Relaxed structures: CuSiO3

In CuSiO3, one Cu atom in 8 was replaced by Zn, Se or Cd. All runs used one cell of 40 atoms, in which the atoms and the lattice relaxed.

Zn substituting for Cu in CuSiO3 (Pmma), 1 in 8, spin-polarized, not the ground state, relaxed in r2SCAN+rVV10:
{"group": "C2/m", "cell": {"a": 9.195, "b": 11.344, "c": 8.586, "beta": 91.41}, "sites": [["Cu", "2b", 0, 0.5, 0], ["Cu", "2c", 0, 0, 0.5], ["Cu", "2d", 0, 0.5, 0.5], ["Cu", "4g", 0, 0.2515, 0], ["Cu", "4h", 0, 0.2503, 0.5], ["O", "4i", 0.1964, 0, 0.2404], ["O", "4i", 0.1991, 0.5, 0.2436], ["O", "8j", 0.1061, 0.128, 0.9021], ["O", "8j", 0.1089, 0.3756, 0.5966], ["O", "8j", 0.1097, 0.3756, 0.9086], ["O", "8j", 0.1125, 0.1252, 0.5908], ["O", "8j", 0.197, 0.2494, 0.2454], ["Si", "8j", 0.2074, 0.1258, 0.7519], ["Si", "8j", 0.2076, 0.375, 0.7549], ["Zn", "2a", 0, 0, 0]]}

Zn substituting for Cu in CuSiO3 (Pmma), 1 in 8, spin-polarized, not the ground state, relaxed in rVV10:
{"group": "C2/m", "cell": {"a": 9.374, "b": 11.521, "c": 8.725, "beta": 91.25}, "sites": [["Cu", "2b", 0, 0.5, 0], ["Cu", "2c", 0, 0, 0.5], ["Cu", "2d", 0, 0.5, 0.5], ["Cu", "4g", 0, 0.2517, 0], ["Cu", "4h", 0, 0.2503, 0.5], ["O", "4i", 0.2003, 0, 0.2415], ["O", "4i", 0.2034, 0.5, 0.2444], ["O", "8j", 0.1038, 0.1279, 0.9003], ["O", "8j", 0.1076, 0.3756, 0.5972], ["O", "8j", 0.1101, 0.3756, 0.9094], ["O", "8j", 0.113, 0.1252, 0.5891], ["O", "8j", 0.2011, 0.2495, 0.2462], ["Si", "8j", 0.2048, 0.1258, 0.7508], ["Si", "8j", 0.2052, 0.375, 0.7546], ["Zn", "2a", 0, 0, 0]]}

Se substituting for Cu in CuSiO3 (Pmma), 1 in 8, spin-polarized, not the ground state, relaxed in r2SCAN+rVV10:
{"group": "C2/m", "cell": {"a": 9.561, "b": 11.391, "c": 8.537, "beta": 93.72}, "sites": [["Cu", "2b", 0, 0.5, 0], ["Cu", "2c", 0, 0, 0.5], ["Cu", "2d", 0, 0.5, 0.5], ["Cu", "4g", 0, 0.2548, 0], ["Cu", "4h", 0, 0.2488, 0.5], ["O", "4i", 0.2101, 0.5, 0.7344], ["O", "4i", 0.2108, 0, 0.7207], ["O", "8j", 0.0963, 0.1244, 0.3988], ["O", "8j", 0.1054, 0.374, 0.4165], ["O", "8j", 0.1056, 0.377, 0.103], ["O", "8j", 0.1255, 0.1356, 0.0849], ["O", "8j", 0.2064, 0.2483, 0.7256], ["Se", "2a", 0, 0, 0], ["Si", "8j", 0.2011, 0.3756, 0.2671], ["Si", "8j", 0.2033, 0.1269, 0.2604]]}

Se substituting for Cu in CuSiO3 (Pmma), 1 in 8, spin-polarized, not the ground state, relaxed in rVV10:
{"group": "C2/m", "cell": {"a": 9.744, "b": 11.564, "c": 8.624, "beta": 92.47}, "sites": [["Cu", "2b", 0, 0.5, 0], ["Cu", "2c", 0, 0, 0.5], ["Cu", "2d", 0, 0.5, 0.5], ["Cu", "4g", 0, 0.2545, 0], ["Cu", "4h", 0, 0.2491, 0.5], ["O", "4i", 0.2115, 0.5, 0.7397], ["O", "4i", 0.2125, 0, 0.7282], ["O", "8j", 0.0971, 0.1243, 0.3981], ["O", "8j", 0.1039, 0.377, 0.1034], ["O", "8j", 0.1088, 0.3743, 0.419], ["O", "8j", 0.1251, 0.134, 0.0829], ["O", "8j", 0.209, 0.2483, 0.7321], ["Se", "2a", 0, 0, 0], ["Si", "8j", 0.2, 0.3757, 0.2639], ["Si", "8j", 0.2029, 0.1267, 0.2569]]}

Cd substituting for Cu in CuSiO3 (Pmma), 1 in 8, spin-polarized, not the ground state, relaxed in r2SCAN+rVV10:
40
Lattice="0.0518 5.6833 -4.5607 0.0518 -5.6833 -4.5607 -8.869 0 0.1117" pbc="T T T"
Cd -0.354 0.002 -8.604
Si -6.474 -1.441 -7.198
O -2.245 0.002 -7.246
Si -6.474 1.446 -7.198
Si -2.199 -1.44 -6.362
O -6.561 0.002 -6.362
Si -2.199 1.444 -6.362
O -6.493 -2.855 -6.309
O -6.493 2.859 -6.309
O -0.747 -1.393 -5.645
O -0.747 1.397 -5.645
O -3.587 -4.264 -5.515
O -0.903 -4.161 -5.529
O -0.903 4.165 -5.529
O -3.587 4.268 -5.515
O -3.448 -1.411 -5.36
O -3.448 1.415 -5.36
Cu -8.727 -2.805 -4.572
Cu -8.727 2.809 -4.572
Cu -4.369 -2.849 -4.48
Cu -8.795 0.002 -4.488
Cu -4.374 0.002 -4.457
Cu -4.369 2.853 -4.48
O -7.798 -4.153 -3.605
O -5.281 -1.427 -3.578
O -5.281 1.431 -3.578
O -7.798 4.157 -3.605
O -7.96 -1.406 -3.512
O -7.96 1.411 -3.512
O -5.124 -4.268 -3.446
O -5.124 4.272 -3.446
O -2.331 -2.865 -2.72
O -2.272 0.002 -2.697
O -2.331 2.87 -2.72
Si -6.595 -1.414 -2.633
Si -6.595 1.418 -2.633
Si -2.289 -1.437 -1.851
Si -2.289 1.441 -1.851
O -6.565 0.002 -1.776
Cu -4.448 0.002 0.046

Cd substituting for Cu in CuSiO3 (Pmma), 1 in 8, spin-polarized, not the ground state, relaxed in rVV10:
40
Lattice="0.0348 5.7706 -4.6565 0.0348 -5.7706 -4.6565 -8.9898 0 0.0797" pbc="T T T"
Cd -0.383 0.002 -8.792
Si -6.595 -1.463 -7.4
O -2.28 0.002 -7.373
Si -6.595 1.468 -7.4
O -6.689 0.002 -6.561
O -6.625 -2.898 -6.505
Si -2.238 -1.463 -6.483
Si -2.238 1.467 -6.483
O -6.625 2.902 -6.505
O -0.767 -1.416 -5.762
O -0.767 1.42 -5.762
O -3.672 -4.328 -5.657
O -3.672 4.332 -5.657
O -0.946 -4.229 -5.626
O -0.946 4.233 -5.626
O -3.504 -1.432 -5.475
O -3.504 1.436 -5.475
Cu -8.861 -2.848 -4.702
Cu -8.861 2.852 -4.702
Cu -4.447 -2.892 -4.593
Cu -8.941 0.002 -4.605
Cu -4.455 0.002 -4.57
Cu -4.447 2.896 -4.593
O -7.9 -4.225 -3.744
O -5.384 -1.447 -3.689
O -5.384 1.452 -3.689
O -7.9 4.229 -3.744
O -8.106 -1.431 -3.604
O -8.106 1.435 -3.604
O -5.192 -4.332 -3.529
O -5.192 4.336 -3.529
O -2.354 -2.91 -2.749
Si -6.713 -1.436 -2.732
O -2.297 0.002 -2.726
Si -6.713 1.44 -2.732
O -2.354 2.914 -2.749
Si -2.32 -1.459 -1.877
O -6.682 0.002 -1.873
Si -2.32 1.463 -1.877
Cu -4.504 0.002 0.032
